Relaxed structures: GeSb2Se4

Biaxial strain was applied to GeSb2Se4 in the (0001) plane. Positive strain is tensile. Indices refer to the conventional cell of the ordered crystal (R-3m). The atoms and the rest of the lattice relaxed, so that the only stress is the imposed one.

GeSb2Se4 (R-3m), -1.5% biaxial strain in the (0001) plane, relaxed in PBEsol:
{"group": "R-3m", "cell": {"a": 3.798, "c": 39.128}, "sites": [["Ge", "3a", 0, 0, 0], ["Sb", "6c", 0, 0, 0.1348], ["Se", "6c", 0, 0, 0.2949], ["Se", "6c", 0, 0, 0.4238]]}

GeSb2Se4 (R-3m), -0.75% biaxial strain in the (0001) plane, relaxed in PBEsol:
{"group": "R-3m", "cell": {"a": 3.827, "c": 38.682}, "sites": [["Ge", "3a", 0, 0, 0], ["Sb", "6c", 0, 0, 0.1351], ["Se", "6c", 0, 0, 0.2946], ["Se", "6c", 0, 0, 0.424]]}

GeSb2Se4 (R-3m), +0.75% biaxial strain in the (0001) plane, relaxed in PBEsol:
{"group": "R-3m", "cell": {"a": 3.885, "c": 37.761}, "sites": [["Ge", "3a", 0, 0, 0], ["Sb", "6c", 0, 0, 0.1356], ["Se", "6c", 0, 0, 0.2939], ["Se", "6c", 0, 0, 0.4243]]}

GeSb2Se4 (R-3m), +1.5% biaxial strain in the (0001) plane, relaxed in PBEsol:
{"group": "R-3m", "cell": {"a": 3.913, "c": 37.364}, "sites": [["Ge", "3a", 0, 0, 0], ["Sb", "6c", 0, 0, 0.1357], ["Se", "6c", 0, 0, 0.2936], ["Se", "6c", 0, 0, 0.4245]]}

GeSb2Se4 (R-3m), +1.5% biaxial strain in the (0001) plane, other dimensions held, relaxed in PBEsol:
{"group": "R-3m", "cell": {"a": 3.913, "c": 38.246}, "sites": [["Ge", "3a", 0, 0, 0], ["Sb", "6c", 0, 0, 0.1348], ["Se", "6c", 0, 0, 0.2941], ["Se", "6c", 0, 0, 0.4243]]}
